Relaxed structures: BaSiF6

In BaSiF6, every Si atom was replaced by Ge or Sn. Each began in the structure of BaSiF6, and the atoms and the lattice relaxed within its symmetry.

BaSiF6 (R-3m), relaxed in vdW-DF2 (VASP):
{"group": "R-3m", "cell": {"a": 7.307, "c": 7.164}, "sites": [["Ba", "3a", 0, 0, 0], ["F", "18h", 0.1107, 0.2213, 0.643], ["Si", "3b", 0, 0, 0.5]]}

BaGeF6 (R-3m), relaxed in vdW-DF2 (VASP):
{"group": "R-3m", "cell": {"a": 7.479, "c": 7.306}, "sites": [["Ba", "3a", 0, 0, 0], ["F", "18h", 0.1035, 0.5517, 0.3197], ["Ge", "3b", 0, 0, 0.5]]}

BaSnF6 (R-3m), relaxed in vdW-DF2 (VASP):
{"group": "R-3m", "cell": {"a": 7.656, "c": 7.615}, "sites": [["Ba", "3a", 0, 0, 0], ["F", "18h", 0.0935, 0.5467, 0.3321], ["Sn", "3b", 0, 0, 0.5]]}

BaGeF6 (R-3m), held on the lattice of BaSiF6, relaxed in vdW-DF2 (VASP):
{"group": "R-3m", "cell": {"a": 7.306, "c": 7.164}, "sites": [["Ba", "3a", 0, 0, 0], ["F", "18h", 0.1, 0.55, 0.322], ["Ge", "3b", 0, 0, 0.5]]}
